Relaxed structures: W2SSe3

One point defect at a time was put into W2SSe3: Se vacancy (site 1 of 3); Se vacancy (site 3 of 3); W vacancy (next to 6 Se). The perfect cell has 36 atoms. Its lattice was held, and the atoms relaxed.

A neutral Se vacancy (site 1 of 3) in W2SSe3 (P-3m1), 36-atom cell, relaxed in PBE+D3(BJ) (GPAW):
{"group": "P31m", "cell": {"a": 5.62, "c": 25.229}, "sites": [["S", "1a", 0, 0, 0.3118], ["S", "2b", "1/3", "2/3", 0.3118], ["S", "3c", 0, 0.6671, 0.6888], ["Se", "1a", 0, 0, 0.4402], ["Se", "1a", 0, 0, 0.9415], ["Se", "2b", "1/3", "2/3", 0.4402], ["Se", "2b", "1/3", "2/3", 0.8054], ["Se", "2b", "1/3", "2/3", 0.9378], ["Se", "3c", 0, 0.6665, 0.0599], ["Se", "3c", 0, 0.6666, 0.5604], ["Se", "3c", 0, 0.6667, 0.1945], ["W", "1a", 0, 0, 0.1271], ["W", "1a", 0, 0, 0.6281], ["W", "2b", "1/3", "2/3", 0.1272], ["W", "2b", "1/3", "2/3", 0.6281], ["W", "3c", 0, 0.6667, 0.3725], ["W", "3c", 0, 0.682, 0.8721]]}

A neutral Se vacancy (site 3 of 3) in W2SSe3 (P-3m1), 36-atom cell, relaxed in PBE+D3(BJ) (GPAW):
{"group": "P31m", "cell": {"a": 5.62, "c": 25.229}, "sites": [["S", "1a", 0, 0, 0.6888], ["S", "2b", "1/3", "2/3", 0.6871], ["S", "3c", 0, 0.3336, 0.3119], ["Se", "1a", 0, 0, 0.06], ["Se", "1a", 0, 0, 0.1946], ["Se", "2b", "1/3", "2/3", 0.06], ["Se", "2b", "1/3", "2/3", 0.1945], ["Se", "2b", "1/3", "2/3", 0.5598], ["Se", "3c", 0, 0.3325, 0.4403], ["Se", "3c", 0, 0.3333, 0.8056], ["Se", "3c", 0, 0.3333, 0.9402], ["W", "1a", 0, 0, 0.3725], ["W", "1a", 0, 0, 0.8729], ["W", "2b", "1/3", "2/3", 0.3727], ["W", "2b", "1/3", "2/3", 0.8729], ["W", "3c", 0, 0.3224, 0.6271], ["W", "3c", 0, 0.3333, 0.1273]]}

A neutral W vacancy (next to 6 Se) in W2SSe3 (P-3m1), 36-atom cell, spin-polarized, relaxed in PBE+D3(BJ) (GPAW):
{"group": "P31m", "cell": {"a": 5.62, "c": 25.229}, "sites": [["S", "1a", 0, 0, 0.6885], ["S", "2b", "1/3", "2/3", 0.6889], ["S", "3c", 0, 0.3333, 0.3114], ["Se", "1a", 0, 0, 0.0595], ["Se", "1a", 0, 0, 0.1937], ["Se", "1a", 0, 0, 0.5604], ["Se", "2b", "1/3", "2/3", 0.059], ["Se", "2b", "1/3", "2/3", 0.1939], ["Se", "2b", "1/3", "2/3", 0.5603], ["Se", "3c", 0, 0.3226, 0.8079], ["Se", "3c", 0, 0.3236, 0.9389], ["Se", "3c", 0, 0.3333, 0.4398], ["W", "1a", 0, 0, 0.3721], ["W", "2b", "1/3", "2/3", 0.3721], ["W", "2b", "1/3", "2/3", 0.8735], ["W", "3c", 0, 0.334, 0.628], ["W", "3c", 0, 0.3342, 0.1265]]}
